Relaxed structures: CaCd2P2

Films of CaCd2P2 with (11-20) faces were cut to different thicknesses. Each has the bulk's composition, and bare surfaces. The in-plane lattice was held at the bulk's, and all atoms relaxed.

The (11-20) surface of CaCd2P2 (P-3m1), 4.3 Å film, relaxed in PBEsol (Quantum ESPRESSO):
10
Lattice="6.9283 0 0 0 7.3629 0 0 0 15.1261" pbc="T T F"
P 5.22 1.307 6.402
P 1.708 6.056 6.402
Cd 2.568 1.122 6.668
Cd 4.361 6.241 6.668
Ca 0 3.681 6.88
Ca 0 0 8.246
Cd 4.361 2.56 8.458
Cd 2.568 4.803 8.458
P 1.708 2.374 8.725
P 5.22 4.988 8.725

The (11-20) surface of CaCd2P2 (P-3m1), 6.4 Å film, relaxed in r2SCAN (VASP):
15
Lattice="7.0474 0 0 0 7.4327 0 0 0 17.2522" pbc="T T F"
P 5.231 1.337 6.335
P 1.816 6.096 6.335
Cd 2.629 1.11 6.646
Ca 0 3.716 6.628
Cd 4.418 6.322 6.646
Ca 0 0 8.626
Cd 4.632 2.391 8.626
P 1.639 2.513 8.626
P 5.409 4.919 8.626
Cd 2.416 5.042 8.626
Cd 2.629 1.11 10.606
Ca 0 3.716 10.624
Cd 4.418 6.322 10.606
P 5.231 1.337 10.917
P 1.816 6.096 10.917

The (11-20) surface of CaCd2P2 (P-3m1), 6.4 Å film, relaxed in PBEsol (Quantum ESPRESSO):
15
Lattice="6.9283 0 0 0 7.3629 0 0 0 17.2522" pbc="T T F"
P 5.157 1.32 6.34
P 1.771 6.043 6.34
Ca 0 3.681 6.64
Cd 2.573 1.105 6.668
Cd 4.355 6.258 6.668
Ca 0 0 8.626
Cd 4.561 2.357 8.626
P 1.601 2.502 8.626
P 5.327 4.86 8.626
Cd 2.368 5.005 8.626
Cd 2.573 1.105 10.584
Ca 0 3.681 10.612
Cd 4.355 6.258 10.584
P 5.157 1.32 10.913
P 1.771 6.043 10.913

The (11-20) surface of CaCd2P2 (P-3m1), 8.5 Å film, relaxed in r2SCAN (VASP):
20
Lattice="7.0474 0 0 0 7.4327 0 0 0 19.3783" pbc="T T F"
P 5.253 1.328 6.374
P 1.795 6.104 6.374
Cd 2.641 1.122 6.633
Cd 4.406 6.31 6.633
Ca 0 3.716 6.683
Ca 0 0 8.451
P 1.674 2.493 8.605
Cd 4.546 2.456 8.609
P 5.374 4.939 8.605
Cd 2.501 4.977 8.609
P 5.374 1.223 10.773
Cd 2.501 1.261 10.769
P 1.674 6.21 10.773
Cd 4.546 6.172 10.769
Ca 0 3.716 10.927
Ca 0 0 12.695
Cd 4.406 2.594 12.745
Cd 2.641 4.839 12.745
P 1.795 2.388 13.004
P 5.253 5.045 13.004

The (11-20) surface of CaCd2P2 (P-3m1), 8.5 Å film, relaxed in PBEsol (Quantum ESPRESSO):
20
Lattice="6.9283 0 0 0 7.3629 0 0 0 19.3783" pbc="T T F"
P 5.172 1.318 6.39
P 1.756 6.045 6.39
Cd 2.581 1.114 6.667
Ca 0 3.681 6.708
Cd 4.347 6.248 6.667
Ca 0 0 8.467
Cd 4.467 2.429 8.619
P 1.626 2.477 8.625
Cd 2.461 4.934 8.619
P 5.303 4.886 8.625
P 5.303 1.204 10.754
Cd 2.461 1.252 10.759
Cd 4.467 6.111 10.759
P 1.626 6.159 10.754
Ca 0 3.681 10.911
Ca 0 0 12.67
Cd 4.347 2.567 12.711
Cd 2.581 4.796 12.711
P 1.756 2.363 12.988
P 5.172 4.999 12.988
